Relaxed structures: TaNb3Co8

In TaNb3Co8, one Nb atom in 6 (next to 12 Co and 4 Nb) was replaced by Ti, V or Hf. All runs used one cell of 24 atoms, in which the atoms and the lattice relaxed.

Ti substituting for Nb (next to 12 Co and 4 Nb) in TaNb3Co8 (P-4m2), 1 in 6, relaxed in LDA (GPAW):
{"group": "I-42m", "cell": {"a": 6.579, "c": 13.157}, "sites": [["Co", "8i", 0.1253, 0.1253, 0.8123], ["Co", "8i", 0.1253, 0.1253, 0.3126], ["Co", "16j", 0.1246, 0.3741, 0.9372], ["Nb", "2b", 0, 0, 0.5], ["Nb", "8i", 0.2475, 0.2475, 0.123], ["Ta", "4d", 0, 0.5, 0.25], ["Ti", "2a", 0, 0, 0]]}

Hf substituting for Nb (next to 12 Co and 4 Nb) in TaNb3Co8 (P-4m2), 1 in 6, relaxed in LDA (GPAW):
{"group": "I-42m", "cell": {"a": 6.606, "c": 13.213}, "sites": [["Co", "8i", 0.126, 0.126, 0.3116], ["Co", "8i", 0.1263, 0.1263, 0.8119], ["Co", "16j", 0.1224, 0.3741, 0.4365], ["Hf", "2a", 0, 0, 0], ["Nb", "2b", 0, 0, 0.5], ["Nb", "8i", 0.2452, 0.2452, 0.6262], ["Ta", "4d", 0, 0.5, 0.25]]}
